Crystal record: BaEuPbP2 (Cmc21)

The starting structure is that of Ba2CdAs2 (Cmc21), with the Ba on one of its sites replaced by Eu, Cd replaced by Pb, and As replaced by P.

Method
VASP relaxed the atoms and the lattice in PBE+U, with PBE PAW potentials (P, Ba_sv_GW, Eu, Pb_d), a 520 eV cutoff, Gaussian smearing of 0.1 eV, U = 6 eV on Eu f and 6×4×6 k-points along the computed cell's own vectors. The spins are collinear and spin–orbit coupling is left out, so no moment has an orbital part. An atom's moment is the part within a sphere round it, so the atoms' moments needn't add up to the cell's. In a test, a search of spin orders like the one below ended with antiparallel spins for three in four known antiferromagnets, and with parallel ones for seven in eight ferromagnets.

Computing times, on virtual CPUs of a shared Intel Xeon server
Method | k-points | Work | Runs | Total CPU time
PBE+U (VASP) | 6×4×6 | 1 cell of 10 atoms, relaxed | 12 | 55 h
A total includes any relaxation, mostly from another method's geometry, and further runs for band edges, spin states, other properties or references, whose cells and meshes can differ.

The atoms moved far, or the cell changed much in shape, as it relaxed. So its bonds may not be those of the starting structure. The PBE+U formation energy is against the pure elements, each relaxed by the same method, and has no fitted corrections. In a test on known compounds, such values lay typically 0.05 eV per atom from measured enthalpies, and over 0.18 in one case of ten. It doesn't show whether the crystal is stable against other compounds.

Structure
The crystal is orthorhombic, Cmc21 (No. 36), with a = 4.277 Å, b = 19.659 Å, c = 7.335 Å. These and the sites are of the conventional cell, and the computed one has 10 atoms.

Element | Site | Position | Spin moment in PBE+U (μB)
P | 4a | 0, 0.0870, 0.5682 | −0.02
P | 4a | 0, 0.6929, 0.0081 | −0.02
Ba | 4a | 0, 0.5382, 0.2673 | 0.00
Eu | 4a | 0, 0.2989, 0.0920 | 6.73
Pb | 4a | 0, 0.1094, 0.9302 | 0.00

Results
Property | Method and value
Net spin moment of the 10-atom cell | PBE+U gives 14.00 μB
Formation energy | PBE+U gives −0.767 eV/atom
Volume | PBE+U gives 30.84 Å³ per atom

In PBE+U the state given has parallel spins, and a gap at the computed k-points. Its spins started with sizes of 7 μB on Eu. The crystal was first relaxed from a start with parallel spins, and two other patterns of signs were then tried at that geometry. The first state is the one given. The nearest other had antiparallel spins that cancel, and lay within 1 meV per atom of Eu of it, above or below. So small a difference leaves the true order open. The relaxation kept the symmetry of the atoms and their starting spins. Any distortions of under 0.02 Å were then averaged out.